Relaxed structures: Ge2Pb3C3Sn2

In Ge2Pb3C3Sn2, every Ge atom was replaced by Ti or Hf. Each began in the structure of Ge2Pb3C3Sn2, and the atoms and the lattice relaxed within its symmetry.

Ge2Pb3C3Sn2 (R3m), unstable to distortion according to a learned potential, relaxed in LDA:
{"group": "R3m", "cell": {"a": 3.597, "c": 56.366}, "sites": [["C", "3a", 0, 0, 0.385], ["C", "3a", 0, 0, 0.613], ["C", "3a", 0, 0, 0.9966], ["Ge", "3a", 0, 0, 0.1383], ["Ge", "3a", 0, 0, 0.8834], ["Pb", "3a", 0, 0, 0.0377], ["Pb", "3a", 0, 0, 0.426], ["Pb", "3a", 0, 0, 0.9319], ["Sn", "3a", 0, 0, 0.1866], ["Sn", "3a", 0, 0, 0.6516]]}

Hf2Pb3C3Sn2 (R3m), held on the lattice of Ge2Pb3C3Sn2, relaxed in LDA:
{"group": "R3m", "cell": {"a": 3.597, "c": 56.362}, "sites": [["C", "3a", 0, 0, 0.0003], ["C", "3a", 0, 0, 0.3828], ["C", "3a", 0, 0, 0.6136], ["Hf", "3a", 0, 0, 0.1158], ["Hf", "3a", 0, 0, 0.8698], ["Pb", "3a", 0, 0, 0.0652], ["Pb", "3a", 0, 0, 0.5749], ["Pb", "3a", 0, 0, 0.9609], ["Sn", "3a", 0, 0, 0.3455], ["Sn", "3a", 0, 0, 0.8211]]}
